Relaxed structures: InAu2SnBi

Films of InAu2SnBi with (010) faces were cut to different thicknesses. Each has the bulk's composition, and bare surfaces. Indices refer to the conventional cell of the ordered crystal (C2/m). The in-plane lattice was held at the bulk's, and all atoms relaxed.

InAu2SnBi (C2/m), relaxed in PBEsol:
{"group": "C2/m", "cell": {"a": 13.817, "b": 4.383, "c": 10.403, "beta": 128.71}, "sites": [["Au", "4i", 0.0919, 0, 0.2903], ["Au", "4i", 0.2194, 0, 0.8744], ["Bi", "4i", 0.0346, 0.5, 0.6781], ["In", "4i", 0.1269, 0, 0.0491], ["Sn", "4i", 0.247, 0.5, 0.3627]]}

The (010) surface of InAu2SnBi (C2/m), 4.4 Å film, relaxed in PBEsol:
20
Lattice="10.9261 -0.0045 0 -1.6695 10.2641 0 0 0 15.2177" pbc="T T F"
Bi 10.144 3.663 4.761
Bi -0.887 6.596 4.761
In 3.187 3.988 6.825
In 6.069 6.271 6.825
Au 5.915 3.502 6.937
Au 3.341 6.758 6.937
Sn 8.565 4.02 7.238
Sn 0.692 6.239 7.238
Au 0.553 3.499 7.295
Au 8.703 6.76 7.295
Au 4.075 1.631 7.923
Au 5.182 8.629 7.923
Sn 6.99 1.105 7.979
Sn 2.267 9.155 7.979
Au 9.639 1.623 8.28
Au -0.383 8.636 8.28
In 1.441 1.142 8.393
In 7.816 9.118 8.393
Bi 5.411 1.462 10.456
Bi 3.846 8.798 10.456

The (010) surface of InAu2SnBi (C2/m), 4.4 Å film, relaxed in r2SCAN:
20
Lattice="11.134 0.034 0 -1.6651 10.2056 0 0 0 15.2177" pbc="T T F"
Bi 10.29 3.658 4.732
Bi -0.821 6.582 4.732
In 3.265 3.969 6.83
In 6.204 6.271 6.83
Au 6.025 3.495 6.951
Au 3.444 6.745 6.951
Au 0.594 3.481 7.222
Sn 8.702 4.017 7.201
Sn 0.767 6.222 7.201
Au 8.875 6.759 7.222
Sn 7.167 1.136 8.016
Au 4.14 1.639 7.995
Au 5.329 8.6 7.995
Sn 2.302 9.103 8.016
Au 9.843 1.659 8.266
Au -0.374 8.58 8.266
In 1.469 1.151 8.387
In 8 9.088 8.387
Bi 5.579 1.496 10.486
Bi 3.89 8.743 10.486

The (010) surface of InAu2SnBi (C2/m), 6.7 Å film, relaxed in PBEsol:
30
Lattice="10.9261 -0.0045 0 -1.6695 10.2641 0 0 0 17.4354" pbc="T T F"
Bi -0.403 3.618 6.363
Bi 9.659 6.641 6.363
Sn 7.974 1.431 6.555
In 3.236 4.086 6.591
In 6.02 6.174 6.591
Sn 1.282 8.829 6.555
Au 3.075 1.346 6.786
Au 5.977 3.441 6.759
Au 3.28 6.818 6.759
Au 6.181 8.914 6.786
In 1.347 0.59 8.718
Bi 5.223 1.478 8.718
Au 9.686 2.149 8.718
Au 1.386 3.345 8.718
Sn 7.819 4.203 8.718
Sn 1.438 6.056 8.718
Au 7.871 6.915 8.718
Au -0.429 8.111 8.718
Bi 4.033 8.782 8.718
In 7.91 9.67 8.718
Au 3.075 1.346 10.65
Au 6.181 8.914 10.65
Au 5.977 3.441 10.677
Au 3.28 6.818 10.677
In 3.236 4.086 10.845
In 6.02 6.174 10.845
Sn 7.974 1.431 10.88
Sn 1.282 8.829 10.88
Bi -0.403 3.618 11.073
Bi 9.659 6.641 11.073

The (010) surface of InAu2SnBi (C2/m), 8.9 Å film, relaxed in PBEsol:
40
Lattice="10.9261 -0.0045 0 -1.6695 10.2641 0 0 0 19.6531" pbc="T T F"
Sn 7.886 2.404 6.3
Sn 1.371 7.856 6.3
Bi -0.116 3.749 6.675
Bi 9.373 6.511 6.675
Au 3.299 0.296 6.814
In 3.061 3.165 6.822
In 6.195 7.095 6.822
Au 5.958 9.963 6.814
Au 5.74 4.297 6.988
Au 3.516 5.962 6.988
Bi 5.438 1.605 8.324
Bi 3.819 8.655 8.324
In 1.304 0.74 8.608
In 7.953 9.52 8.608
Au 9.612 2.086 8.688
Au -0.356 8.174 8.688
Sn 7.68 4.127 9.01
Sn 1.577 6.133 9.01
Au 1.328 3.428 9.228
Au 7.929 6.832 9.228
Au 3.301 1.702 10.425
Au 5.956 8.558 10.425
Sn 7.874 0.998 10.643
Sn 1.382 9.261 10.643
Au 5.942 3.04 10.965
In 3.324 4.39 11.045
In 5.932 5.869 11.045
Au 3.314 7.22 10.965
Bi 10.117 3.521 11.329
Bi -0.86 6.739 11.329
Au 9.814 0.828 12.665
Au -0.558 9.432 12.665
In 1.567 1.965 12.831
Au 1.33 4.833 12.839
Au 7.927 5.426 12.839
In 7.69 8.295 12.831
Bi 4.744 1.381 12.978
Bi 4.512 8.879 12.978
Sn 7.668 2.722 13.354
Sn 1.588 7.538 13.354

The (010) surface of InAu2SnBi (C2/m), 8.9 Å film, relaxed in r2SCAN:
40
Lattice="11.134 0.034 0 -1.6651 10.2056 0 0 0 19.6531" pbc="T T F"
Sn 8.035 2.324 6.332
Sn 1.434 7.915 6.332
Bi -0.182 3.689 6.609
Bi 9.651 6.551 6.609
Au 3.234 0.452 6.668
In 3.071 3.253 6.721
In 6.398 6.987 6.721
Au 6.235 9.788 6.668
Au 5.841 4.259 6.949
Au 3.628 5.981 6.949
Bi 5.454 1.612 8.305
Bi 4.015 8.627 8.305
In 1.34 0.724 8.612
In 8.129 9.516 8.612
Au 9.797 2.148 8.732
Au -0.329 8.092 8.732
Sn 7.788 4.111 8.979
Sn 1.681 6.128 8.979
Au 1.379 3.427 9.175
Au 8.09 6.812 9.175
Au 3.356 1.693 10.478
Au 6.113 8.547 10.478
Sn 8.081 1.043 10.674
Sn 1.388 9.197 10.674
Au 6.071 3.006 10.921
Au 3.398 7.233 10.921
In 3.395 4.396 11.041
In 6.074 5.844 11.041
Bi 10.415 3.541 11.349
Bi -0.946 6.698 11.349
Au 10.028 0.895 12.704
Au -0.559 9.344 12.704
In 1.663 1.867 12.933
In 7.806 8.373 12.933
Bi 4.917 1.431 13.044
Au 1.5 4.668 12.985
Au 7.969 5.572 12.985
Bi 4.552 8.809 13.044
Sn 7.833 2.829 13.321
Sn 1.636 7.41 13.321
